WAg2Ni2 (C2/m)

This crystal was derived from WPt2Ni2 (C2/m) by replacing Pt by Ag.

How was it computed?
VASP relaxed the cell in r2SCAN, with PBE PAW potentials (Ni, Ag, W_sv), a 450 eV cutoff, Gaussian smearing of 0.1 eV. A copy was also relaxed with PBEsol (Quantum ESPRESSO).

Computing times, on virtual CPUs of a shared AMD EPYC server
Method | k-points | One run
r2SCAN (VASP) | 13×13×9 | not given
PBEsol (Quantum ESPRESSO) | 13×13×9 | 3.6 min on 16 CPUs
OFR2 (VASP) | 13×13×9 | not given
One run is the wall time to compute the 5-atom cell from scratch, at fixed geometry with those k-points, plus any analysis of its bands, orbitals and charges, which differs between methods.

The properties listed below are for a state with no moment on Ni. The density of states is a broadened average over interpolated bands, and can be 20% or more from the value at the Fermi level itself.

What does the calculation predict?
Method | Formation energy (eV/atom) | Volume per atom (Å³) | Density of states at E_F (states/eV per atom)
r2SCAN | 0.390 | 14.18 | 0.37
PBEsol | 0.316 | 13.86 | 0.36

It has no band gap in r2SCAN, and the states at the Fermi level are mainly Ni d and W d. The machine-learned potential MACE-MPA-0 has no result, as it relaxes the crystal to another structure. The force field EAM has no result, as it relaxes the parent to another structure.

What is known of its stability?
In r2SCAN it is unstable against its elements.

Where are the atoms?
The crystal is monoclinic (C2/m). Its primitive cell in extended XYZ format, in Å:
5
Lattice="4.3587 -1.6602 0.0223 4.3587 1.6602 0.0223 -4.3113 0 4.8782" pbc="T T T"
Ni 2.681 0 0.75
Ni 1.725 0 4.173
W 0 0 0
Ag -0.924 0 2.881
Ag 5.33 0 2.042